BiSbSe2Te (P21/m)

The starting structure is that of Sb2Se2Te (R-3m), with 1/2 of the Sb replaced by Bi in one ordered arrangement.

Method
We optimised the atoms and lattice with plane-wave r2SCAN+D3(BJ) in our DFT code, keeping the symmetry. For comparison we relaxed it with the hybrid HSE06+D3(BJ) (our DFT code).

Computing times, on virtual CPUs of a shared AMD EPYC server
Method | k-points | One run
r2SCAN+D3(BJ) (our DFT code) | 4×6×3 | 79 s on 1 CPU
r2SCAN+D3(BJ) (VASP) | 4×6×3 | not given
r2SCAN+rVV10 (our DFT code) | 4×6×3 | 64 s on 2 CPUs
HSE06+D3(BJ) (our DFT code) | 2×4×2 | 92 s on 1 CPU
sX-LDA (VASP) | 2×4×2 | not given
One run is the wall time to compute the 10-atom cell from scratch, at fixed geometry with those k-points, plus any analysis of its bands, orbitals and charges, which differs between methods. Semilocal runs correct the energies, forces and stresses of HSE06+D3(BJ) (our DFT code) and sX-LDA (VASP) for a coarse k-mesh, and a single run's time leaves them out.

Spin-orbit coupling is left out of the properties listed below, though the crystal holds Bi, Sb and Te. HSE06+D3(BJ) (our DFT code): In tests on layered crystals, this functional made a layer's own lattice about 1% too small, and put the layers about 3% too close. The HSE06+D3(BJ) k-mesh is coarse, which can put its gap about 0.05 eV off.

Properties
Property | Method and value
Band gap (eV) | r2SCAN+D3(BJ) gives 0.71, HSE06+D3(BJ) gives 0.69
Formation energy (eV/atom) | r2SCAN+D3(BJ) gives −0.275, HSE06+D3(BJ) gives −0.267
Volume per atom (Å³) | r2SCAN+D3(BJ) gives 30.06, HSE06+D3(BJ) gives 28.07
Bulk modulus (GPa) | HSE06+D3(BJ) gives 41

In r2SCAN+D3(BJ) the gap is indirect; the valence edge is mainly Se p; the conduction edge is mainly Sb p and Bi p. Local-orbital PBEsol+D3(BJ) in the program SIESTA disagrees on the band gap, giving 0.24 eV. rVV10 in our DFT code disagrees on the band gap, giving 0.29 eV.

Experiment
The measured band gap is 0.3 eV at 77 K (Xu et al., 2014; the middle of 3 reports; on samples of about this composition whose sites are disordered), while HSE06+D3(BJ) gives 0.69 eV. The measured highest zone-centre phonon is 186.6 cm⁻¹ at 5 K (German et al., 2018; on samples of about this composition whose sites are disordered), while r2SCAN+D3(BJ) gives 188 cm⁻¹.

Stability
At 0 K, r2SCAN+D3(BJ) finds no imaginary vibration at the zone centre.

Structure
data_BiSbSe2Te
_symmetry_space_group_name_H-M 'P21/m'
_symmetry_Int_Tables_number 11
_cell_length_a 7.247
_cell_length_b 4.168
_cell_length_c 10.232
_cell_angle_alpha 90
_cell_angle_beta 103.43
_cell_angle_gamma 90
loop_
_atom_site_label
_atom_site_fract_x
_atom_site_fract_y
_atom_site_fract_z
Se1 0.0251 0.25 0.3606
Se2 0.452 0.25 0.635
Sb1 0.6636 0.25 0.226
Te1 0.7446 0.75 0.0035
Bi1 0.1438 0.75 0.1974